Relaxed structures from a DFT study of Mg on Ge's site in GeSe2 (I-42d)

They can include metastable forms and reference structures, such as a clean host or a free molecule. Learned potentials proposed many of the starting structures, and made any amorphous part.

A periodic cell (Ge15MgSe32, charge -1, net moment 1 μB), relaxed in DD-RSH-CAM:
48
Lattice="-11.5864 0 0 0 -11.5864 0 -5.7932 -5.7932 9.6418" pbc="T T T"
Ge -11.569 -5.816 0.003
Mg -0.067 -11.535 0.068
Se -4.393 -10.121 1.206
Se -7.218 -7.26 1.156
Se -4.367 -4.361 1.152
Se -10.179 -4.333 1.203
Se -1.602 -1.81 1.153
Se -7.184 -1.425 1.215
Se -10.062 -10.032 1.285
Se -1.38 -7.213 1.255
Ge -11.463 -8.655 2.421
Ge -5.807 -8.673 2.417
Ge -5.734 -2.867 2.366
Ge -11.671 -3.021 2.48
Se -10.19 -13.075 3.509
Se -4.09 -13.12 3.475
Se -12.984 -10.085 3.568
Se -4.323 -7.27 3.593
Se -7.164 -4.241 3.634
Se -7.23 -10.042 3.692
Se -10.179 -7.163 3.737
Se -12.977 -4.478 3.793
Ge -8.713 -14.431 4.776
Ge -2.891 -8.726 4.786
Ge -8.681 -8.581 4.858
Ge -14.437 -3.008 4.896
Se -7.284 -12.946 5.926
Se -4.323 -10.221 5.933
Se -10.126 -4.329 5.905
Se -13.046 -13.064 6.046
Se -10.103 -10.072 6.038
Se -13.083 -7.272 5.987
Se -7.273 -7.179 6.107
Se -4.336 -4.363 6.107
Ge -14.492 -11.605 7.208
Ge -8.676 -11.525 7.209
Ge -14.551 -5.929 7.294
Ge -8.674 -5.63 7.255
Se -13.064 -16.001 8.374
Se -7.38 -15.786 8.45
Se -15.919 -13.03 8.432
Se -10.066 -12.984 8.437
Se -13.059 -10.173 8.424
Se -7.15 -10.143 8.386
Se -10.138 -7.141 8.38
Se -15.884 -7.346 8.49
Ge -11.592 -17.35 9.606
Ge -11.593 -11.599 9.602

A periodic cell (Ge15MgSe32), relaxed in HSE06:
48
Lattice="-11.5864 0 0 0 -11.5864 0 -5.7932 -5.7932 9.6418" pbc="T T T"
Se -4.385 -10.142 1.111
Se -7.204 -7.243 1.079
Se -4.378 -4.356 1.092
Se -7.219 -1.459 1.113
Se -1.434 -7.143 1.189
Se -10.148 -4.409 1.164
Se -10.052 -9.753 1.335
Se -1.586 -1.903 1.3
Mg -11.785 -11.487 1.515
Ge -5.774 -8.645 2.314
Ge -5.807 -2.938 2.314
Ge -11.455 -8.354 2.478
Ge -11.682 -3.181 2.481
Se -7.201 -10.054 3.54
Se -4.296 -7.219 3.493
Se -7.281 -4.364 3.496
Se -4.373 -13.135 3.562
Se -10.274 -13.247 3.667
Se -12.844 -9.885 3.694
Se -10.145 -6.99 3.881
Se -12.98 -4.565 3.889
Ge -8.689 -8.636 4.735
Ge -3.019 -8.694 4.802
Ge -2.88 -2.957 4.753
Ge -8.588 -2.905 4.806
Se -13.089 -13.011 5.917
Se -7.173 -12.978 5.91
Se -10.077 -10.159 5.899
Se -4.419 -10.224 5.9
Se -7.165 -7.363 5.98
Se -4.434 -4.235 5.965
Se -13.362 -7.322 6.275
Se -9.84 -4.287 6.277
Ge -14.519 -11.595 7.141
Ge -8.643 -11.579 7.121
Ge -8.434 -5.889 7.286
Ge -14.753 -5.698 7.288
Se -10.117 -13 8.312
Se -13.059 -10.162 8.337
Se -7.219 -10.154 8.332
Se -13.097 -15.972 8.39
Se -15.947 -13.024 8.351
Se -10.033 -7.22 8.427
Se -6.585 -16.48 8.543
Se -16.589 -6.672 8.562
Ge -11.584 -11.587 9.511
Ge -11.587 -5.809 9.542
Ge -5.789 -11.58 9.557

A periodic cell (Ge15MgSe32), relaxed in r2SCAN+rVV10:
48
Lattice="-11.5864 0 0 0 -11.5864 0 -5.7932 -5.7932 9.6418" pbc="T T T"
Ge -5.767 -11.584 0.076
Ge -11.605 -5.791 0.09
Ge -5.798 -5.803 0.117
Se -0.914 -0.789 1.045
Se -10.697 -10.782 1.102
Se -1.449 -7.324 1.23
Se -10.178 -4.266 1.229
Se -4.347 -10.153 1.319
Se -7.224 -7.275 1.315
Se -4.366 -4.348 1.323
Se -7.22 -1.435 1.276
Ge -11.512 -2.62 2.337
Ge -11.697 -8.932 2.374
Ge -5.799 -8.743 2.531
Ge -5.797 -2.863 2.509
Se -10.065 -7.523 3.357
Se -13.106 -4.041 3.373
Se -10.013 -12.938 3.649
Se -4.423 -12.942 3.729
Se -13.142 -10.233 3.697
Se -7.194 -10.241 3.745
Se -4.371 -7.286 3.734
Se -7.214 -4.317 3.721
Ge -14.48 -14.35 4.837
Ge -8.701 -8.796 4.837
Ge -8.759 -14.507 4.866
Ge -14.442 -8.688 4.917
Se -12.777 -7.222 5.757
Se -10.365 -4.399 5.756
Se -7.439 -7.105 5.972
Se -4.101 -4.521 5.953
Se -7.354 -13.017 6.073
Se -4.287 -10.191 6.105
Se -10.177 -10.105 6.142
Se -12.997 -13.076 6.154
Ge -14.135 -5.906 7.165
Ge -8.957 -5.683 7.176
Ge -14.448 -11.607 7.338
Ge -8.748 -11.58 7.333
Mg -5.683 -5.6 8.129
Se -15.522 -7.339 8.298
Se -7.679 -15.775 8.367
Se -12.941 -15.917 8.477
Se -15.931 -13.027 8.541
Se -7.249 -10.147 8.509
Se -10.171 -7.25 8.489
Se -10.145 -13.039 8.558
Se -13.033 -10.155 8.555

A periodic cell (Ge15MgSe32), relaxed in DD-RSH-CAM:
48
Lattice="-11.5864 0 0 0 -11.5864 0 -5.7932 -5.7932 9.6418" pbc="T T T"
Se -4.373 -10.145 1.107
Se -7.199 -7.243 1.071
Se -4.374 -4.356 1.102
Se -7.206 -1.466 1.115
Se -1.425 -7.134 1.189
Se -10.148 -4.412 1.174
Se -10.062 -9.767 1.33
Se -1.585 -1.909 1.313
Mg -11.811 -11.477 1.494
Ge -5.774 -8.651 2.301
Ge -5.801 -2.938 2.324
Ge -11.457 -8.361 2.473
Ge -11.677 -3.18 2.49
Se -4.31 -7.226 3.493
Se -7.287 -4.357 3.498
Se -4.373 -13.12 3.56
Se -7.197 -10.038 3.551
Se -10.264 -13.241 3.659
Se -12.845 -9.883 3.699
Se -10.153 -7.001 3.882
Se -12.978 -4.567 3.889
Ge -8.69 -8.633 4.743
Ge -2.88 -2.951 4.744
Ge -3.017 -8.687 4.799
Ge -8.593 -2.902 4.81
Se -13.091 -13.011 5.918
Se -7.179 -12.971 5.912
Se -10.072 -10.159 5.898
Se -4.407 -10.219 5.899
Se -7.159 -7.369 5.986
Se -4.426 -4.235 5.959
Se -13.359 -7.324 6.275
Se -9.84 -4.292 6.278
Ge -14.523 -11.603 7.145
Ge -8.648 -11.58 7.125
Ge -8.438 -5.897 7.282
Ge -14.753 -5.699 7.283
Se -10.122 -13.001 8.313
Se -13.062 -10.174 8.338
Se -7.223 -10.154 8.328
Se -13.101 -15.977 8.39
Se -15.947 -13.028 8.364
Se -10.035 -7.216 8.434
Se -6.584 -16.485 8.522
Se -16.591 -6.659 8.556
Ge -11.578 -11.583 9.515
Ge -11.588 -5.805 9.545
Ge -5.787 -11.572 9.555
